Ta3PdAu2Zn6 (Cmmm)

This crystal was modelled from TaCuZn2 (P4/mmm) by replacing 66.7% of the Cu by Au in an ordered pattern, then replacing Cu by Pd.

How was it computed?
We optimised the atoms and lattice with plane-wave r2SCAN, keeping the symmetry. For comparison we relaxed it with PBEsol and the machine-learned potential PET-OMat-S.

Computing times, on virtual CPUs of a shared AMD EPYC server
Method | k-points | One run
r2SCAN | 8×8×4 | 2 min on 1 CPU
PBEsol | 8×8×4 | 83 s on 1 CPU
r2SCAN+rVV10 | 8×8×4 | 67 s on 1 CPU
PET-OMat-S | n/a | under 1 s on 1 CPU
One run is the wall time to compute the 12-atom cell from scratch, at fixed geometry with those k-points, plus any analysis of its bands, orbitals and charges, which differs between methods.

The density of states is a broadened average over interpolated bands, and can be 20% or more from the value at the Fermi level itself.

Where are the atoms?
The crystal is orthorhombic, Cmmm (No. 65), with a = 4.049 Å, b = 12.117 Å, c = 7.547 Å. Its sites are Au 4j (0, 0.1651, 1/2); Pd 2c (0, 1/2, 1/2); Zn 8n (0, 0.3355, 0.260), 4k (0, 0, 0.261); Ta 4i (0, 0.1671, 0), 2b (0, 1/2, 0).

What does the calculation predict?
Formation energy (eV/atom): r2SCAN gives −0.166, PBEsol gives −0.158, PET-OMat-S gives −0.144
Volume per atom (Å³): r2SCAN gives 15.43, PBEsol gives 15.16, PET-OMat-S gives 15.91
Bulk modulus (GPa): r2SCAN gives 157, PBEsol gives 162, PET-OMat-S gives 138
Density of states within 0.4 eV of E_F (states/eV per atom): r2SCAN gives 0.37, PBEsol gives 0.39
Shear modulus (GPa): r2SCAN gives 56, PBEsol gives 57, PET-OMat-S gives 48
Debye temperature from elasticity (K): r2SCAN gives 279, PBEsol gives 282, PET-OMat-S gives 262
Highest phonon at Γ (cm⁻¹): PBEsol gives 204, PET-OMat-S gives 194

It has no band gap in r2SCAN.

What is known of its stability?
At 0 K, PBEsol finds no imaginary vibration at the zone centre.